Relaxed structures: Sb2Se2Te

A second layer was laid on a sheet of Sb2Se2Te, in different stackings. The atoms and the in-plane lattice relaxed, and the threefold axis kept the layers from sliding.

A sheet of Sb2Se2Te, relaxed in r2SCAN+D3(BJ) (VASP):
5
Lattice="0 4.0957 0 -3.547 -2.0478 0 0 0 20.1236" pbc="T T F"
Se -2.365 0 6.491
Sb -1.182 2.048 7.993
Te 0 0 10.062
Sb -2.365 0 12.131
Se -1.182 2.048 13.633

A sheet of Sb2Se2Te, relaxed in PBE+D3(BJ) (GPAW):
5
Lattice="0 4.0736 0 -3.5278 -2.0368 0 0 0 20.1236" pbc="T T F"
Se -2.352 0 6.475
Sb -1.176 2.037 8
Te 0 0 10.062
Sb -2.352 0 12.124
Se -1.176 2.037 13.649

A sheet of Sb2Se2Te, relaxed in LDA (VASP):
5
Lattice="0 4.054 0 -3.5109 -2.027 0 0 0 20.1236" pbc="T T F"
Se -2.341 0 6.515
Sb -1.17 2.027 8.015
Te 0 0 10.062
Sb -2.341 0 12.109
Se -1.17 2.027 13.608

A sheet of Sb2Se2Te, two layers, parallel, Se over Se, relaxed in r2SCAN+D3(BJ) (VASP):
10
Lattice="0 4.0925 0 -3.5442 -2.0463 0 0 0 31.0425" pbc="T T F"
Se -1.181 2.046 6.555
Sb 0 0 8.058
Te -2.363 0 10.128
Sb -1.181 2.046 12.195
Se 0 0 13.701
Se 0 0 17.341
Sb -2.363 0 18.848
Te -1.181 2.046 20.914
Sb 0 0 22.984
Se -2.363 0 24.487

A sheet of Sb2Se2Te, two layers, parallel, Se over Se, relaxed in PBE+D3(BJ) (GPAW):
10
Lattice="0 4.07 0 -3.5248 -2.035 0 0 0 31.0425" pbc="T T F"
Se -1.175 2.035 6.602
Sb 0 0 8.127
Te -2.35 0 10.191
Sb -1.175 2.035 12.25
Se 0 0 13.782
Se 0 0 17.261
Sb -2.35 0 18.793
Te -1.175 2.035 20.852
Sb 0 0 22.915
Se -2.35 0 24.441

A sheet of Sb2Se2Te, two layers, parallel, Se over Se, relaxed in LDA (VASP):
10
Lattice="0 4.0525 0 -3.5096 -2.0263 0 0 0 31.0425" pbc="T T F"
Se -1.17 2.026 6.708
Sb 0 0 8.206
Te -2.34 0 10.255
Sb -1.17 2.026 12.301
Se 0 0 13.817
Se 0 0 17.225
Sb -2.34 0 18.742
Te -1.17 2.026 20.788
Sb 0 0 22.836
Se -2.34 0 24.334

A sheet of Sb2Se2Te, two layers, parallel, Se over Te, relaxed in r2SCAN+D3(BJ) (VASP):
10
Lattice="0 4.1034 0 -3.5537 -2.0517 0 0 0 30.3425" pbc="T T F"
Se -1.185 2.052 6.686
Sb 0 0 8.181
Te -2.369 0 10.248
Sb -1.185 2.052 12.308
Se 0 0 13.813
Se -2.369 0 16.529
Sb -1.185 2.052 18.035
Te 0 0 20.094
Sb -2.369 0 22.162
Se -1.185 2.052 23.657

A sheet of Sb2Se2Te, two layers, parallel, Se over Te, relaxed in PBE+D3(BJ) (GPAW):
10
Lattice="0 4.0872 0 -3.5396 -2.0436 0 0 0 30.3425" pbc="T T F"
Se -1.18 2.044 6.813
Sb 0 0 8.326
Te -2.36 0 10.386
Sb -1.18 2.044 12.434
Se 0 0 13.964
Se -2.36 0 16.378
Sb -1.18 2.044 17.909
Te 0 0 19.956
Sb -2.36 0 22.017
Se -1.18 2.044 23.529

A sheet of Sb2Se2Te, two layers, parallel, Se over Te, relaxed in LDA (VASP):
10
Lattice="0 4.0717 0 -3.5262 -2.0359 0 0 0 30.3425" pbc="T T F"
Se -1.175 2.036 6.937
Sb 0 0 8.419
Te -2.351 0 10.465
Sb -1.175 2.036 12.502
Se 0 0 14.029
Se -2.351 0 16.314
Sb -1.175 2.036 17.84
Te 0 0 19.877
Sb -2.351 0 21.923
Se -1.175 2.036 23.405

A sheet of Sb2Se2Te, two layers, turned 180°, Se over Se, relaxed in r2SCAN+D3(BJ) (VASP):
10
Lattice="0 4.0933 0 -3.5449 -2.0466 0 0 0 31.0425" pbc="T T F"
Se -1.182 2.047 6.541
Sb 0 0 8.044
Te -2.363 0 10.113
Sb -1.182 2.047 12.178
Se 0 0 13.684
Se 0 0 17.359
Sb -1.182 2.047 18.865
Te -2.363 0 20.93
Sb 0 0 22.999
Se -1.182 2.047 24.501

A sheet of Sb2Se2Te, two layers, turned 180°, Se over Se, relaxed in PBE+D3(BJ) (GPAW):
10
Lattice="0 4.0714 0 -3.5259 -2.0357 0 0 0 31.0425" pbc="T T F"
Se -1.175 2.036 6.586
Sb 0 0 8.111
Te -2.351 0 10.173
Sb -1.175 2.036 12.23
Se 0 0 13.761
Se 0 0 17.282
Sb -1.175 2.036 18.812
Te -2.351 0 20.869
Sb 0 0 22.932
Se -1.175 2.036 24.456

A sheet of Sb2Se2Te, two layers, turned 180°, Se over Se, relaxed in LDA (VASP):
10
Lattice="0 4.054 0 -3.5109 -2.027 0 0 0 31.0425" pbc="T T F"
Se -1.17 2.027 6.687
Sb 0 0 8.184
Te -2.341 0 10.232
Sb -1.17 2.027 12.275
Se 0 0 13.79
Se 0 0 17.253
Sb -1.17 2.027 18.768
Te -2.341 0 20.811
Sb 0 0 22.858
Se -1.17 2.027 24.355

A sheet of Sb2Se2Te, two layers, turned 180°, Se over Te, relaxed in r2SCAN+D3(BJ) (VASP):
10
Lattice="0 4.0993 0 -3.5501 -2.0497 0 0 0 30.3425" pbc="T T F"
Se -1.183 2.05 6.627
Sb 0 0 8.126
Te -2.367 0 10.194
Sb -1.183 2.05 12.258
Se 0 0 13.762
Se -2.367 0 16.581
Sb 0 0 18.085
Te -1.183 2.05 20.148
Sb -2.367 0 22.216
Se 0 0 23.715

A sheet of Sb2Se2Te, two layers, turned 180°, Se over Te, relaxed in PBE+D3(BJ) (GPAW):
10
Lattice="0 4.0786 0 -3.5322 -2.0393 0 0 0 30.3425" pbc="T T F"
Se -1.177 2.039 6.707
Sb 0 0 8.228
Te -2.355 0 10.29
Sb -1.177 2.039 12.347
Se 0 0 13.875
Se -2.355 0 16.469
Sb 0 0 18
Te -1.177 2.039 20.051
Sb -2.355 0 22.114
Se 0 0 23.632

A sheet of Sb2Se2Te, two layers, turned 180°, Se over Te, relaxed in LDA (VASP):
10
Lattice="0 4.0625 0 -3.5183 -2.0313 0 0 0 30.3425" pbc="T T F"
Se -1.173 2.031 6.829
Sb 0 0 8.321
Te -2.346 0 10.369
Sb -1.173 2.031 12.416
Se 0 0 13.938
Se -2.346 0 16.411
Sb 0 0 17.932
Te -1.173 2.031 19.971
Sb -2.346 0 22.019
Se 0 0 23.508
